Orthorhombic Zr2Nb2SnGe from first principles

This crystal was derived from ZrNbSn (I4/mmm) by replacing 50% of the Sn by Ge in an ordered pattern.

The geometry is from r2SCAN (our DFT code, 500 eV cutoff) under symmetry constraints. Values from the hybrid HSE06 (our DFT code), PBEsol (our DFT code) and the machine-learned potential PET-OMat-S follow a separate relaxation.

Computing times, on virtual CPUs of a shared AMD EPYC server
Method | k-points | One run
r2SCAN (our DFT code) | 5×5×5 | 72 s on 1 CPU
PBEsol (our DFT code) | 5×5×5 | 36 s on 1 CPU
HLE17 (VASP) | 5×5×5 | not given
r2SCAN+SOC (our DFT code) | 5×5×5 | 1.8 min on 2 CPUs
HSE06 (our DFT code) | 5×5×5 | 72 s on 6 CPUs
PET-OMat-S | n/a | under 1 s on 1 CPU
PBEsol+DMFT (w2dynamics) | 6×6×6 | not given
One run is the wall time to compute the 12-atom cell from scratch, at fixed geometry with those k-points, plus any analysis of its bands, orbitals and charges, which differs between methods. DMFT's k-points and times are for primitive cells, which can have fewer atoms, and one run covers its bands and all the iterations of its loop.

HSE06 tends to make a metal's bands too wide and its moments too large, so a GGA is often nearer to measurement. The density of states is a broadened average over interpolated bands, and can be 20% or more from the value at the Fermi level itself.

The crystal is orthorhombic, Cmcm (No. 63), with a = 5.606 Å, b = 15.233 Å, c = 5.618 Å. Its sites are Zr 4c (0, 0.0721, 3/4), 4c (0, 0.5795, 1/4); Nb 8d (1/4, 1/4, 0); Ge 4c (0, 0.1166, 1/4); Sn 4c (0, 0.3885, 1/4).

At 0 K, PET-OMat-S finds no imaginary vibration in a supercell of 48 atoms.

Property | r2SCAN | HSE06 | PBEsol | PET-OMat-S
Formation energy (eV/atom) | −0.589 | −0.628 | −0.576 | −0.517
Volume per atom (Å³) | 19.99 | 19.78 | 19.43 | 20.19
Bulk modulus (GPa) | n/a | 144 | 144 | 131
Density of states within 0.4 eV of E_F (states/eV per atom) | 0.54 | 0.45 | 0.57 | n/a
Shear modulus (GPa) | n/a | 62 | 55 | 52
Debye temperature from elasticity (K) | n/a | 346 | 326 | 318

It has no band gap in r2SCAN, and the states at the Fermi level are mainly Nb d and Zr d. It has none in HSE06 either. Dynamical mean-field theory (PBEsol+DMFT in w2dynamics; U = 3 eV and J = 0.48 eV on Nb d) describes the paramagnet at 600 K. Such results depend on U and J. The paramagnet is a Fermi liquid. It has a mass enhancement of 1.1 and no large unscreened d moment.